Relaxed structures: Ag2CuAsS4

In Ag2CuAsS4, one Ag atom in 8 (site 1 of 2) was replaced by Au, Hg or Pb. All runs used one cell of 32 atoms, in which the atoms and the lattice relaxed.

Ag2CuAsS4 (I-4), relaxed in r2SCAN+rVV10:
{"group": "I-4", "cell": {"a": 5.677, "c": 10.244}, "sites": [["Ag", "2a", 0, 0, 0], ["Ag", "2d", 0, 0.5, 0.75], ["As", "2c", 0, 0.5, 0.25], ["Cu", "2b", 0, 0, 0.5], ["S", "8g", 0.2054, 0.2568, 0.3752]]}

Au substituting for Ag (site 1 of 2) in Ag2CuAsS4 (I-4), 1 in 8, relaxed in r2SCAN:
{"group": "I-4", "cell": {"a": 8.05, "c": 20.67}, "sites": [["Ag", "2b", 0, 0, 0.5], ["Ag", "2c", 0, 0.5, 0.25], ["Ag", "2d", 0, 0.5, 0.75], ["Ag", "8g", 0.2486, 0.2501, 0.3749], ["As", "8g", 0.2488, 0.2489, 0.1247], ["Au", "2a", 0, 0, 0], ["Cu", "4e", 0, 0, 0.2505], ["Cu", "4f", 0, 0.5, 0.5003], ["S", "8g", 0.0245, 0.7339, 0.9385], ["S", "8g", 0.0259, 0.2305, 0.1876], ["S", "8g", 0.0268, 0.2315, 0.687], ["S", "8g", 0.0273, 0.7307, 0.4376]]}

Au substituting for Ag (site 1 of 2) in Ag2CuAsS4 (I-4), 1 in 8, relaxed in PBEsol:
{"group": "I-4", "cell": {"a": 7.908, "c": 20.785}, "sites": [["Ag", "2b", 0, 0, 0.5], ["Ag", "2c", 0, 0.5, 0.25], ["Ag", "2d", 0, 0.5, 0.75], ["Ag", "8g", 0.2482, 0.2495, 0.3747], ["As", "8g", 0.2488, 0.7509, 0.8752], ["Au", "2a", 0, 0, 0], ["Cu", "4e", 0, 0, 0.2502], ["Cu", "4f", 0, 0.5, 0.5002], ["S", "8g", 0.0184, 0.7346, 0.9389], ["S", "8g", 0.0201, 0.2321, 0.1881], ["S", "8g", 0.0212, 0.2325, 0.6879], ["S", "8g", 0.0219, 0.7323, 0.4382]]}

Au substituting for Ag (site 1 of 2) in Ag2CuAsS4 (I-4), 1 in 8, relaxed in r2SCAN+rVV10:
{"group": "I-4", "cell": {"a": 8.02, "c": 20.487}, "sites": [["Ag", "2b", 0, 0, 0.5], ["Ag", "2c", 0, 0.5, 0.25], ["Ag", "2d", 0, 0.5, 0.75], ["Ag", "8g", 0.2481, 0.2501, 0.3748], ["As", "8g", 0.2487, 0.2488, 0.1247], ["Au", "2a", 0, 0, 0], ["Cu", "4e", 0, 0, 0.2506], ["Cu", "4f", 0, 0.5, 0.5004], ["S", "8g", 0.0234, 0.7339, 0.9385], ["S", "8g", 0.025, 0.2307, 0.1878], ["S", "8g", 0.0261, 0.2318, 0.6872], ["S", "8g", 0.0268, 0.7309, 0.4378]]}

Au substituting for Ag (site 1 of 2) in Ag2CuAsS4 (I-4), 1 in 8, relaxed in HSE06:
{"group": "I-4", "cell": {"a": 8.074, "c": 20.875}, "sites": [["Ag", "2b", 0, 0, 0.5], ["Ag", "2c", 0, 0.5, 0.25], ["Ag", "2d", 0, 0.5, 0.75], ["Ag", "8g", 0.2485, 0.2503, 0.3751], ["As", "8g", 0.2484, 0.249, 0.1246], ["Au", "2a", 0, 0, 0], ["Cu", "4e", 0, 0, 0.2508], ["Cu", "4f", 0, 0.5, 0.5006], ["S", "8g", 0.0282, 0.7365, 0.9374], ["S", "8g", 0.029, 0.2324, 0.1866], ["S", "8g", 0.0303, 0.2339, 0.6858], ["S", "8g", 0.0307, 0.7325, 0.4367]]}

Hg substituting for Ag (site 1 of 2) in Ag2CuAsS4 (I-4), 1 in 8, relaxed in r2SCAN:
{"group": "I-4", "cell": {"a": 8.082, "c": 20.838}, "sites": [["Ag", "2b", 0, 0, 0.5], ["Ag", "2c", 0, 0.5, 0.25], ["Ag", "2d", 0, 0.5, 0.75], ["Ag", "8g", 0.2453, 0.2479, 0.3732], ["As", "8g", 0.2466, 0.7479, 0.3742], ["Cu", "4e", 0, 0, 0.2502], ["Cu", "4f", 0, 0.5, 0.0015], ["Hg", "2a", 0, 0, 0], ["S", "8g", 0.0178, 0.7269, 0.9367], ["S", "8g", 0.0219, 0.7321, 0.4375], ["S", "8g", 0.0231, 0.231, 0.1882], ["S", "8g", 0.0269, 0.2315, 0.6882]]}

Hg substituting for Ag (site 1 of 2) in Ag2CuAsS4 (I-4), 1 in 8, relaxed in PBEsol:
{"group": "I-4", "cell": {"a": 7.946, "c": 20.915}, "sites": [["Ag", "2b", 0, 0, 0.5], ["Ag", "2c", 0, 0.5, 0.25], ["Ag", "2d", 0, 0.5, 0.75], ["Ag", "8g", 0.2455, 0.2494, 0.3733], ["As", "8g", 0.2466, 0.7481, 0.3741], ["Cu", "4e", 0, 0, 0.2505], ["Cu", "4f", 0, 0.5, 0.0018], ["Hg", "2a", 0, 0, 0], ["S", "8g", 0.013, 0.7263, 0.9368], ["S", "8g", 0.017, 0.7339, 0.4382], ["S", "8g", 0.0179, 0.2323, 0.1892], ["S", "8g", 0.0208, 0.2331, 0.6887]]}

Hg substituting for Ag (site 1 of 2) in Ag2CuAsS4 (I-4), 1 in 8, relaxed in r2SCAN+rVV10:
{"group": "I-4", "cell": {"a": 8.054, "c": 20.642}, "sites": [["Ag", "2b", 0, 0, 0.5], ["Ag", "2c", 0, 0.5, 0.25], ["Ag", "2d", 0, 0.5, 0.75], ["Ag", "8g", 0.2451, 0.2479, 0.3729], ["As", "8g", 0.2466, 0.7477, 0.3743], ["Cu", "4e", 0, 0, 0.2503], ["Cu", "4f", 0, 0.5, 0.0014], ["Hg", "2a", 0, 0, 0], ["S", "8g", 0.0168, 0.7269, 0.9365], ["S", "8g", 0.021, 0.7324, 0.4377], ["S", "8g", 0.0223, 0.2312, 0.1884], ["S", "8g", 0.0265, 0.2318, 0.6884]]}

Pb substituting for Ag (site 1 of 2) in Ag2CuAsS4 (I-4), 1 in 8, relaxed in r2SCAN:
{"group": "I-4", "cell": {"a": 8.14, "c": 20.966}, "sites": [["Ag", "2b", 0, 0, 0.5], ["Ag", "2c", 0, 0.5, 0.25], ["Ag", "2d", 0, 0.5, 0.75], ["Ag", "8g", 0.2381, 0.247, 0.3725], ["As", "8g", 0.2437, 0.754, 0.3717], ["Cu", "4e", 0, 0, 0.2469], ["Cu", "4f", 0, 0.5, 0.0018], ["Pb", "2a", 0, 0, 0], ["S", "8g", 0.0217, 0.709, 0.9282], ["S", "8g", 0.0235, 0.2275, 0.6914], ["S", "8g", 0.0237, 0.2326, 0.187], ["S", "8g", 0.0249, 0.7325, 0.4385]]}

Pb substituting for Ag (site 1 of 2) in Ag2CuAsS4 (I-4), 1 in 8, relaxed in PBEsol:
{"group": "I-4", "cell": {"a": 7.995, "c": 21.061}, "sites": [["Ag", "2b", 0, 0, 0.5], ["Ag", "2c", 0, 0.5, 0.25], ["Ag", "2d", 0, 0.5, 0.75], ["Ag", "8g", 0.24, 0.2486, 0.3729], ["As", "8g", 0.2425, 0.7545, 0.3713], ["Cu", "4e", 0, 0, 0.247], ["Cu", "4f", 0, 0.5, 0.0021], ["Pb", "2a", 0, 0, 0], ["S", "8g", 0.0164, 0.2292, 0.6918], ["S", "8g", 0.018, 0.2342, 0.1879], ["S", "8g", 0.0184, 0.7074, 0.9283], ["S", "8g", 0.0188, 0.7341, 0.4391]]}

Pb substituting for Ag (site 1 of 2) in Ag2CuAsS4 (I-4), 1 in 8, relaxed in r2SCAN+rVV10:
{"group": "I-4", "cell": {"a": 8.114, "c": 20.748}, "sites": [["Ag", "2b", 0, 0, 0.5], ["Ag", "2c", 0, 0.5, 0.25], ["Ag", "2d", 0, 0.5, 0.75], ["Ag", "8g", 0.2385, 0.2467, 0.3725], ["As", "8g", 0.2436, 0.7544, 0.3718], ["Cu", "4e", 0, 0, 0.2462], ["Cu", "4f", 0, 0.5, 0.002], ["Pb", "2a", 0, 0, 0], ["S", "8g", 0.0203, 0.7086, 0.9281], ["S", "8g", 0.023, 0.2274, 0.6918], ["S", "8g", 0.0234, 0.2333, 0.187], ["S", "8g", 0.0237, 0.7328, 0.4386]]}
